Relaxed structures: Mg3Zn2Sn

One point defect at a time was put into Mg3Zn2Sn: Zn vacancy; Mg-on-Sn antisite; Zn-on-Sn antisite. The perfect cell has 54 atoms. Its lattice was held, and the atoms relaxed.

Mg3Zn2Sn (P4/mmm), relaxed in r2SCAN:
{"group": "P4/mmm", "cell": {"a": 3.273, "c": 10.917}, "sites": [["Mg", "1a", 0, 0, 0], ["Mg", "2g", 0, 0, 0.3022], ["Sn", "1d", 0.5, 0.5, 0.5], ["Zn", "2h", 0.5, 0.5, 0.151]]}

Mg3Zn2Sn (P4/mmm), relaxed in PBEsol:
{"group": "P4/mmm", "cell": {"a": 3.267, "c": 10.883}, "sites": [["Mg", "1a", 0, 0, 0], ["Mg", "2g", 0, 0, 0.3026], ["Sn", "1d", 0.5, 0.5, 0.5], ["Zn", "2h", 0.5, 0.5, 0.1513]]}

Mg3Zn2Sn (P4/mmm), relaxed in r2SCAN+rVV10:
{"group": "P4/mmm", "cell": {"a": 3.263, "c": 10.862}, "sites": [["Mg", "1a", 0, 0, 0], ["Mg", "2g", 0, 0, 0.3023], ["Sn", "1d", 0.5, 0.5, 0.5], ["Zn", "2h", 0.5, 0.5, 0.1508]]}

A neutral Zn vacancy in Mg3Zn2Sn (P4/mmm), 54-atom cell, relaxed in r2SCAN:
{"group": "P4mm", "cell": {"a": 9.819, "c": 10.917}, "sites": [["Mg", "1b", 0.5, 0.5, 0.3028], ["Mg", "1b", 0.5, 0.5, 0.7051], ["Mg", "1b", 0.5, 0.5, 0.9894], ["Mg", "4d", 0.161, 0.161, 0.0108], ["Mg", "4d", 0.1628, 0.1628, 0.6921], ["Mg", "4d", 0.1676, 0.1676, 0.2988], ["Mg", "4f", 0.1647, 0.5, 0.7006], ["Mg", "4f", 0.1648, 0.5, 0.9961], ["Mg", "4f", 0.1716, 0.5, 0.3043], ["Sn", "1a", 0, 0, 0.4846], ["Sn", "4d", 0.3337, 0.3337, 0.5036], ["Sn", "4e", 0, 0.3344, 0.4982], ["Zn", "1a", 0, 0, 0.8512], ["Zn", "4d", 0.3246, 0.3246, 0.8516], ["Zn", "4d", 0.3367, 0.3367, 0.1461], ["Zn", "4e", 0, 0.3227, 0.8507], ["Zn", "4e", 0, 0.3423, 0.1527]]}

A neutral Zn vacancy in Mg3Zn2Sn (P4/mmm), 54-atom cell, relaxed in PBEsol:
{"group": "P4mm", "cell": {"a": 9.8, "c": 10.883}, "sites": [["Mg", "1b", 0.5, 0.5, 0.3029], ["Mg", "1b", 0.5, 0.5, 0.705], ["Mg", "1b", 0.5, 0.5, 0.9899], ["Mg", "4d", 0.1604, 0.1604, 0.0113], ["Mg", "4d", 0.1631, 0.1631, 0.6917], ["Mg", "4d", 0.1668, 0.1668, 0.2985], ["Mg", "4f", 0.1646, 0.5, 0.7002], ["Mg", "4f", 0.1649, 0.5, 0.9961], ["Mg", "4f", 0.1722, 0.5, 0.3048], ["Sn", "1a", 0, 0, 0.4856], ["Sn", "4d", 0.3337, 0.3337, 0.5036], ["Sn", "4e", 0, 0.3342, 0.4979], ["Zn", "1a", 0, 0, 0.8499], ["Zn", "4d", 0.3243, 0.3243, 0.8516], ["Zn", "4d", 0.3362, 0.3362, 0.1461], ["Zn", "4e", 0, 0.3225, 0.8504], ["Zn", "4e", 0, 0.3428, 0.1533]]}

A neutral Zn vacancy in Mg3Zn2Sn (P4/mmm), 54-atom cell, relaxed in r2SCAN+rVV10:
{"group": "P4mm", "cell": {"a": 9.789, "c": 10.862}, "sites": [["Mg", "1b", 0.5, 0.5, 0.3027], ["Mg", "1b", 0.5, 0.5, 0.7049], ["Mg", "1b", 0.5, 0.5, 0.9897], ["Mg", "4d", 0.1608, 0.1608, 0.0109], ["Mg", "4d", 0.1629, 0.1629, 0.6922], ["Mg", "4d", 0.1673, 0.1673, 0.2986], ["Mg", "4f", 0.1648, 0.5, 0.7005], ["Mg", "4f", 0.1649, 0.5, 0.9961], ["Mg", "4f", 0.1716, 0.5, 0.3043], ["Sn", "1a", 0, 0, 0.485], ["Sn", "4d", 0.3336, 0.3336, 0.5033], ["Sn", "4e", 0, 0.3343, 0.4983], ["Zn", "1a", 0, 0, 0.8508], ["Zn", "4d", 0.3247, 0.3247, 0.8517], ["Zn", "4d", 0.3365, 0.3365, 0.1459], ["Zn", "4e", 0, 0.3229, 0.8508], ["Zn", "4e", 0, 0.3425, 0.1526]]}

A neutral Mg-on-Sn antisite in Mg3Zn2Sn (P4/mmm), 54-atom cell, relaxed in r2SCAN:
{"group": "P4/mmm", "cell": {"a": 9.819, "c": 10.917}, "sites": [["Mg", "1b", 0, 0, 0.5], ["Mg", "1c", 0.5, 0.5, 0], ["Mg", "2h", 0.5, 0.5, 0.3064], ["Mg", "4j", 0.1662, 0.1662, 0], ["Mg", "4n", 0.1701, 0.5, 0], ["Mg", "8r", 0.1666, 0.1666, 0.2994], ["Mg", "8t", 0.1636, 0.5, 0.3086], ["Sn", "4k", 0.3326, 0.3326, 0.5], ["Sn", "4m", 0, 0.3164, 0.5], ["Zn", "2g", 0, 0, 0.1564], ["Zn", "8r", 0.3345, 0.3345, 0.1536], ["Zn", "8s", 0, 0.3378, 0.1495]]}

A neutral Mg-on-Sn antisite in Mg3Zn2Sn (P4/mmm), 54-atom cell, relaxed in PBEsol:
{"group": "P4/mmm", "cell": {"a": 9.8, "c": 10.883}, "sites": [["Mg", "1b", 0, 0, 0.5], ["Mg", "1c", 0.5, 0.5, 0], ["Mg", "2h", 0.5, 0.5, 0.3056], ["Mg", "4j", 0.1661, 0.1661, 0], ["Mg", "4n", 0.1699, 0.5, 0], ["Mg", "8r", 0.1667, 0.1667, 0.3002], ["Mg", "8t", 0.164, 0.5, 0.3078], ["Sn", "4k", 0.3332, 0.3332, 0.5], ["Sn", "4m", 0, 0.32, 0.5], ["Zn", "2g", 0, 0, 0.1565], ["Zn", "8r", 0.3344, 0.3344, 0.1535], ["Zn", "8s", 0, 0.3372, 0.1499]]}

A neutral Mg-on-Sn antisite in Mg3Zn2Sn (P4/mmm), 54-atom cell, relaxed in r2SCAN+rVV10:
{"group": "P4/mmm", "cell": {"a": 9.789, "c": 10.862}, "sites": [["Mg", "1b", 0, 0, 0.5], ["Mg", "1c", 0.5, 0.5, 0], ["Mg", "2h", 0.5, 0.5, 0.3064], ["Mg", "4j", 0.1662, 0.1662, 0], ["Mg", "4n", 0.1702, 0.5, 0], ["Mg", "8r", 0.1666, 0.1666, 0.2995], ["Mg", "8t", 0.1636, 0.5, 0.3084], ["Sn", "4k", 0.3326, 0.3326, 0.5], ["Sn", "4m", 0, 0.3171, 0.5], ["Zn", "2g", 0, 0, 0.1563], ["Zn", "8r", 0.3344, 0.3344, 0.1535], ["Zn", "8s", 0, 0.3377, 0.1492]]}

A neutral Zn-on-Sn antisite in Mg3Zn2Sn (P4/mmm), 54-atom cell, relaxed in r2SCAN:
{"group": "P4/mmm", "cell": {"a": 9.819, "c": 10.917}, "sites": [["Mg", "1c", 0.5, 0.5, 0], ["Mg", "2h", 0.5, 0.5, 0.3007], ["Mg", "4j", 0.1648, 0.1648, 0], ["Mg", "4n", 0.1663, 0.5, 0], ["Mg", "8r", 0.1628, 0.1628, 0.31], ["Mg", "8t", 0.1656, 0.5, 0.3055], ["Sn", "4k", 0.3349, 0.3349, 0.5], ["Sn", "4m", 0, 0.3288, 0.5], ["Zn", "1b", 0, 0, 0.5], ["Zn", "2g", 0, 0, 0.1558], ["Zn", "8r", 0.3307, 0.3307, 0.1525], ["Zn", "8s", 0, 0.3319, 0.1529]]}

A neutral Zn-on-Sn antisite in Mg3Zn2Sn (P4/mmm), 54-atom cell, relaxed in PBEsol:
{"group": "P4/mmm", "cell": {"a": 9.8, "c": 10.883}, "sites": [["Mg", "1c", 0.5, 0.5, 0], ["Mg", "2h", 0.5, 0.5, 0.2996], ["Mg", "4j", 0.1647, 0.1647, 0], ["Mg", "4n", 0.166, 0.5, 0], ["Mg", "8r", 0.1629, 0.1629, 0.3103], ["Mg", "8t", 0.166, 0.5, 0.3046], ["Sn", "4k", 0.3356, 0.3356, 0.5], ["Sn", "4m", 0, 0.3312, 0.5], ["Zn", "1b", 0, 0, 0.5], ["Zn", "2g", 0, 0, 0.1559], ["Zn", "8r", 0.3305, 0.3305, 0.1524], ["Zn", "8s", 0, 0.3315, 0.1535]]}

A neutral Zn-on-Sn antisite in Mg3Zn2Sn (P4/mmm), 54-atom cell, relaxed in r2SCAN+rVV10:
{"group": "P4/mmm", "cell": {"a": 9.789, "c": 10.862}, "sites": [["Mg", "1c", 0.5, 0.5, 0], ["Mg", "2h", 0.5, 0.5, 0.3011], ["Mg", "4j", 0.165, 0.165, 0], ["Mg", "4n", 0.1665, 0.5, 0], ["Mg", "8r", 0.1627, 0.1627, 0.3098], ["Mg", "8t", 0.1654, 0.5, 0.3058], ["Sn", "4k", 0.3347, 0.3347, 0.5], ["Sn", "4m", 0, 0.3282, 0.5], ["Zn", "1b", 0, 0, 0.5], ["Zn", "2g", 0, 0, 0.1551], ["Zn", "8r", 0.3307, 0.3307, 0.1526], ["Zn", "8s", 0, 0.3321, 0.1528]]}
